Relaxed structures: Sc4In4AlGaN10

In Sc4In4AlGaN10, every Sc atom was replaced by Y or Lu. Each began in the structure of Sc4In4AlGaN10, and the atoms and the lattice relaxed within its symmetry.

Lu4In4AlGaN10 (Pm), held on the lattice of Sc4In4AlGaN10, relaxed in PBEsol:
{"group": "Pm", "cell": {"a": 5.52, "b": 3.186, "c": 12.939, "beta": 98.18}, "sites": [["Al", "1a", 0.5991, 0, 0.7997], ["Ga", "1b", 0.1003, 0.5, 0.8013], ["In", "1a", 0.2032, 0, 0.6095], ["In", "1a", 0.3985, 0, 0.1965], ["In", "1b", 0.7027, 0.5, 0.6077], ["In", "1b", 0.8992, 0.5, 0.1964], ["Lu", "1a", 0.8009, 0, 0.4025], ["Lu", "1a", 0.9962, 0, 0.9889], ["Lu", "1b", 0.3008, 0.5, 0.4026], ["Lu", "1b", 0.4973, 0.5, 0.9917], ["N", "1a", 0.1003, 0, 0.3007], ["N", "1a", 0.3026, 0, 0.887], ["N", "1a", 0.5012, 0, 0.5049], ["N", "1a", 0.6989, 0, 0.0935], ["N", "1a", 0.8995, 0, 0.7155], ["N", "1b", 0.0026, 0.5, 0.5059], ["N", "1b", 0.1964, 0.5, 0.0926], ["N", "1b", 0.4114, 0.5, 0.7156], ["N", "1b", 0.6003, 0.5, 0.3008], ["N", "1b", 0.7888, 0.5, 0.8868]]}
